Relaxed structures: SnPtS3Se

In strained SnPtS3Se, one Se atom in 4 was replaced by As, I or Bi. All runs used one cell of 24 atoms, in which the atoms and the lattice normal to the strained plane relaxed.

SnPtS3Se (P3m1), under -0.8% of biaxial strain in the (0001) plane (on the ordered crystal's own axes), relaxed in r2SCAN+D3(BJ):
{"group": "P3m1", "cell": {"a": 3.618, "c": 11.473}, "sites": [["Pt", "1a", 0, 0, 0.8702], ["S", "1b", "1/3", "2/3", 0.7668], ["S", "1c", "2/3", "1/3", 0.5131], ["S", "1c", "2/3", "1/3", 0.9742], ["Se", "1a", 0, 0, 0.2418], ["Sn", "1b", "1/3", "2/3", 0.3839]]}

As substituting for Se in SnPtS3Se (P3m1), under -0.8% of biaxial strain in the (0001) plane (on the ordered crystal's own axes), 1 in 4, spin-polarized, relaxed in PBE+D3(BJ):
{"group": "P3m1", "cell": {"a": 7.237, "c": 11.216}, "sites": [["As", "1a", 0, 0, 0.2296], ["Pt", "1a", 0, 0, 0.8681], ["Pt", "3d", 0.5001, 0.0002, 0.869], ["S", "1b", "1/3", "2/3", 0.7633], ["S", "1c", "2/3", "1/3", 0.5161], ["S", "1c", "2/3", "1/3", 0.9758], ["S", "3d", 0.1664, 0.3327, 0.9754], ["S", "3d", 0.1695, 0.339, 0.5235], ["S", "3d", 0.3338, 0.1669, 0.7627], ["Se", "3d", 0.0003, 0.5002, 0.2357], ["Sn", "1b", "1/3", "2/3", 0.3853], ["Sn", "3d", 0.327, 0.1635, 0.3876]]}

As substituting for Se in SnPtS3Se (P3m1), under -0.8% of biaxial strain in the (0001) plane (on the ordered crystal's own axes), 1 in 4, spin-polarized, relaxed in r2SCAN+D3(BJ):
{"group": "P3m1", "cell": {"a": 7.237, "c": 11.554}, "sites": [["As", "1a", 0, 0, 0.2352], ["Pt", "1a", 0, 0, 0.8693], ["Pt", "3d", 0.5, 0.0001, 0.8698], ["S", "1b", "1/3", "2/3", 0.7672], ["S", "1c", "2/3", "1/3", 0.5095], ["S", "1c", "2/3", "1/3", 0.9733], ["S", "3d", 0.1665, 0.333, 0.9729], ["S", "3d", 0.1691, 0.3382, 0.5164], ["S", "3d", 0.3336, 0.1668, 0.7668], ["Se", "3d", 0.0009, 0.5004, 0.2414], ["Sn", "1b", "1/3", "2/3", 0.3849], ["Sn", "3d", 0.3274, 0.1637, 0.3861]]}

I substituting for Se in SnPtS3Se (P3m1), under -0.8% of biaxial strain in the (0001) plane (on the ordered crystal's own axes), 1 in 4, relaxed in PBE+D3(BJ):
{"group": "P3m1", "cell": {"a": 7.237, "c": 11.393}, "sites": [["I", "1a", 0, 0, 0.2119], ["Pt", "1a", 0, 0, 0.865], ["Pt", "3d", 0.5001, 0.0003, 0.8642], ["S", "1b", "1/3", "2/3", 0.7595], ["S", "1c", "2/3", "1/3", 0.532], ["S", "1c", "2/3", "1/3", 0.9705], ["S", "3d", 0.1659, 0.3319, 0.5226], ["S", "3d", 0.1677, 0.3354, 0.9696], ["S", "3d", 0.3326, 0.1663, 0.7606], ["Se", "3d", 0.5013, 0.0026, 0.2444], ["Sn", "1b", "1/3", "2/3", 0.3877], ["Sn", "3d", 0.3434, 0.1717, 0.3964]]}

I substituting for Se in SnPtS3Se (P3m1), under -0.8% of biaxial strain in the (0001) plane (on the ordered crystal's own axes), 1 in 4, relaxed in r2SCAN+D3(BJ):
{"group": "P3m1", "cell": {"a": 7.237, "c": 11.754}, "sites": [["I", "1a", 0, 0, 0.2166], ["Pt", "1a", 0, 0, 0.8654], ["Pt", "3d", 0.5001, 0.0001, 0.8647], ["S", "1b", "1/3", "2/3", 0.7631], ["S", "1c", "2/3", "1/3", 0.525], ["S", "1c", "2/3", "1/3", 0.9669], ["S", "3d", 0.1657, 0.3315, 0.5163], ["S", "3d", 0.1675, 0.335, 0.9663], ["S", "3d", 0.3327, 0.1663, 0.7641], ["Se", "3d", 0.5008, 0.0016, 0.2512], ["Sn", "1b", "1/3", "2/3", 0.3885], ["Sn", "3d", 0.3433, 0.1717, 0.3956]]}

Bi substituting for Se in SnPtS3Se (P3m1), under -0.8% of biaxial strain in the (0001) plane (on the ordered crystal's own axes), 1 in 4, relaxed in PBE+D3(BJ):
{"group": "P3m1", "cell": {"a": 7.237, "c": 11.378}, "sites": [["Bi", "1a", 0, 0, 0.2003], ["Pt", "1a", 0, 0, 0.8637], ["Pt", "3d", 0.5005, 0.0011, 0.8661], ["S", "1b", "1/3", "2/3", 0.762], ["S", "1c", "2/3", "1/3", 0.5255], ["S", "1c", "2/3", "1/3", 0.9727], ["S", "3d", 0.1662, 0.3325, 0.971], ["S", "3d", 0.1729, 0.3458, 0.5279], ["S", "3d", 0.3343, 0.1671, 0.7608], ["Se", "3d", 0.5021, 0.0043, 0.2393], ["Sn", "1b", "1/3", "2/3", 0.3828], ["Sn", "3d", 0.3294, 0.1647, 0.3993]]}

Bi substituting for Se in SnPtS3Se (P3m1), under -0.8% of biaxial strain in the (0001) plane (on the ordered crystal's own axes), 1 in 4, relaxed in r2SCAN+D3(BJ):
{"group": "P3m1", "cell": {"a": 7.237, "c": 11.723}, "sites": [["Bi", "1a", 0, 0, 0.2119], ["Pt", "1a", 0, 0, 0.8656], ["Pt", "3d", 0.5003, 0.0007, 0.867], ["S", "1b", "1/3", "2/3", 0.7658], ["S", "1c", "2/3", "1/3", 0.5168], ["S", "1c", "2/3", "1/3", 0.9695], ["S", "3d", 0.1664, 0.3329, 0.9683], ["S", "3d", 0.1729, 0.3459, 0.5203], ["S", "3d", 0.334, 0.167, 0.765], ["Se", "3d", 0.5005, 0.0009, 0.2454], ["Sn", "1b", "1/3", "2/3", 0.3833], ["Sn", "3d", 0.3294, 0.1647, 0.3962]]}
